Relaxed structures: Mg4CuZn

In Mg4CuZn, a fraction x of the Zn atoms was replaced by Al. Every composition used one cell of 12 atoms with 2 of these sites, and the atoms and the lattice relaxed.

Mg4CuZn (I422), relaxed in r2SCAN (our DFT code):
{"group": "I422", "cell": {"a": 6.535, "c": 5.208}, "sites": [["Cu", "2a", 0, 0, 0], ["Mg", "8j", 0.1659, 0.3341, 0.25], ["Zn", "2b", 0, 0, 0.5]]}

Mg4CuZn (I422), relaxed in PBEsol (our DFT code):
{"group": "I422", "cell": {"a": 6.605, "c": 5.064}, "sites": [["Cu", "2a", 0, 0, 0], ["Mg", "8j", 0.1626, 0.3374, 0.25], ["Zn", "2b", 0, 0, 0.5]]}

Mg4CuZn (I422), relaxed in TM (VASP):
{"group": "I422", "cell": {"a": 6.566, "c": 5.049}, "sites": [["Cu", "2a", 0, 0, 0], ["Mg", "8j", 0.1621, 0.3379, 0.25], ["Zn", "2b", 0, 0, 0.5]]}

Mg4CuZn (I422), relaxed in HSE06 (our DFT code):
{"group": "I422", "cell": {"a": 6.594, "c": 5.269}, "sites": [["Cu", "2a", 0, 0, 0], ["Mg", "8j", 0.1658, 0.3342, 0.25], ["Zn", "2b", 0, 0, 0.5]]}

Mg4CuZn (I422), relaxed in HISS (our DFT code):
{"group": "I422", "cell": {"a": 6.592, "c": 5.271}, "sites": [["Cu", "2a", 0, 0, 0], ["Mg", "8j", 0.166, 0.334, 0.25], ["Zn", "2b", 0, 0, 0.5]]}

Mg4CuZn (I422), relaxed in LDA (CP2K):
{"group": "I422", "cell": {"a": 6.588, "c": 5.015}, "sites": [["Cu", "2a", 0, 0, 0], ["Mg", "8j", 0.1616, 0.3384, 0.25], ["Zn", "2b", 0, 0, 0.5]]}

Mg8Cu2AlZn (P422), relaxed in PBEsol (our DFT code):
{"group": "P422", "cell": {"a": 6.642, "c": 5.111}, "sites": [["Al", "1b", 0, 0, 0.5], ["Cu", "1a", 0, 0, 0], ["Cu", "1d", 0.5, 0.5, 0.5], ["Mg", "8p", 0.1656, 0.3428, 0.2478], ["Zn", "1c", 0.5, 0.5, 0]]}

Mg8Cu2AlZn (P422), relaxed in HSE06 (our DFT code):
{"group": "P422", "cell": {"a": 6.7, "c": 5.182}, "sites": [["Al", "1b", 0, 0, 0.5], ["Cu", "1a", 0, 0, 0], ["Cu", "1d", 0.5, 0.5, 0.5], ["Mg", "8p", 0.1646, 0.3419, 0.2486], ["Zn", "1c", 0.5, 0.5, 0]]}

Mg8Cu2AlZn (P422), relaxed in HISS (our DFT code):
{"group": "P422", "cell": {"a": 6.698, "c": 5.185}, "sites": [["Al", "1b", 0, 0, 0.5], ["Cu", "1a", 0, 0, 0], ["Cu", "1d", 0.5, 0.5, 0.5], ["Mg", "8p", 0.1649, 0.3417, 0.2486], ["Zn", "1c", 0.5, 0.5, 0]]}

Mg8Cu2AlZn (P422), relaxed in LDA (CP2K):
{"group": "P422", "cell": {"a": 6.65, "c": 5.028}, "sites": [["Al", "1b", 0, 0, 0.5], ["Cu", "1a", 0, 0, 0], ["Cu", "1d", 0.5, 0.5, 0.5], ["Mg", "8p", 0.1654, 0.3442, 0.2472], ["Zn", "1c", 0.5, 0.5, 0]]}

Mg4CuAl (I422), relaxed in r2SCAN (our DFT code):
{"group": "I422", "cell": {"a": 6.747, "c": 5.084}, "sites": [["Al", "2b", 0, 0, 0.5], ["Cu", "2a", 0, 0, 0], ["Mg", "8j", 0.1591, 0.3409, 0.25]]}

Mg4CuAl (I422), relaxed in PBEsol (our DFT code):
{"group": "I422", "cell": {"a": 6.748, "c": 5.062}, "sites": [["Al", "2b", 0, 0, 0.5], ["Cu", "2a", 0, 0, 0], ["Mg", "8j", 0.1585, 0.3415, 0.25]]}

Mg4CuAl (I422), relaxed in TM (VASP):
{"group": "I422", "cell": {"a": 6.699, "c": 5.053}, "sites": [["Al", "2b", 0, 0, 0.5], ["Cu", "2a", 0, 0, 0], ["Mg", "8j", 0.1584, 0.3416, 0.25]]}

Mg4CuAl (I422), relaxed in HSE06 (our DFT code):
{"group": "I422", "cell": {"a": 6.793, "c": 5.121}, "sites": [["Al", "2b", 0, 0, 0.5], ["Cu", "2a", 0, 0, 0], ["Mg", "8j", 0.1585, 0.3415, 0.25]]}

Mg4CuAl (I422), relaxed in LDA (CP2K):
{"group": "I422", "cell": {"a": 6.726, "c": 5.013}, "sites": [["Al", "2b", 0, 0, 0.5], ["Cu", "2a", 0, 0, 0], ["Mg", "8j", 0.1589, 0.3411, 0.25]]}
